Tetragonal Mg2Co2Sn from first principles

Mg2Co2Sn was modelled from Mg2Co2Ge (P4/mbm) by replacing Ge by Sn.

Method
PBEsol: plane-wave DFT (our DFT code), gave the structure
HSE06: hybrid DFT (our DFT code), relaxed for itself
SevenNet-l3i5: machine-learned potential, relaxed for itself
r2SCAN: meta-GGA DFT (our DFT code), relaxed for itself

Computing times, on virtual CPUs of a shared AMD EPYC server
Method | k-points | One run
PBEsol (our DFT code) | 6×6×8 | 83 s on 1 CPU
r2SCAN (our DFT code) | 6×6×8 | 81 s on 1 CPU
TASK (VASP) | 6×6×8 | not given
HSE06 (our DFT code) | 6×6×8 | 84 s on 16 CPUs
SevenNet-l3i5 | n/a | under 1 s on 1 CPU
PBEsol+DMFT (w2dynamics) | 8×6×6 | not given
One run is the wall time to compute the 10-atom cell from scratch, at fixed geometry with those k-points, plus any analysis of its bands, orbitals and charges, which differs between methods. DMFT's k-points and times are for primitive cells, which can have fewer atoms, and one run covers its bands and all the iterations of its loop.

HSE06 tends to make a metal's bands too wide and its moments too large, so a GGA is often nearer to measurement. The density of states is a broadened average over interpolated bands, and can be 20% or more from the value at the Fermi level itself. Bulk Mg2Co2Sn was computed with parallel spins. At its relaxed geometry under PBEsol, the lower of two antiparallel starts ends within 15 meV per magnetic atom, so the true order is left open.

Properties
Property | PBEsol | HSE06 | SevenNet-l3i5 | r2SCAN
Formation energy (eV/atom) | −0.016 | n/a | −0.016 | n/a
Spin moment per atom (μB) | 0.18 | 0.75 | n/a | 0.49
Volume per atom (Å³) | 16.26 | n/a | 16.44 | n/a
Bulk modulus (GPa) | 96 | n/a | 77 | n/a
Density of states at E_F (states/eV per atom) | 0.65 | 0.31 | n/a | 0.70
Shear modulus (GPa) | 40 | n/a | 23 | n/a

It has no band gap in PBEsol, and the states at the Fermi level are mainly Co d. It has none in HSE06 either. Dynamical mean-field theory (PBEsol+DMFT in w2dynamics; U = 7.3 eV and J = 0.88 eV on Co d) describes the paramagnet at 600 K. Such results depend on U and J. The paramagnet is a Fermi liquid. It has a mass enhancement of 1.5 and no large unscreened d moment.

Stability
At 0 K, PBEsol finds no imaginary vibration at the zone centre, though r2SCAN finds a vibration that is very soft or unstable.

Structure
The crystal is tetragonal (P4/mbm). Its primitive cell in fractional coordinates:
a, b, c = 6.258, 6.258, 4.152 Å; α, β, γ = 90°, 90°, 90°
Mg 0.1655 0.6655 0
Mg 0.8345 0.3345 0
Mg 0.3345 0.1655 0
Mg 0.6655 0.8345 0
Co 0.3742 0.8742 0.5
Co 0.6258 0.1258 0.5
Co 0.1258 0.3742 0.5
Co 0.8742 0.6258 0.5
Sn 0 0 0.5
Sn 0.5 0.5 0.5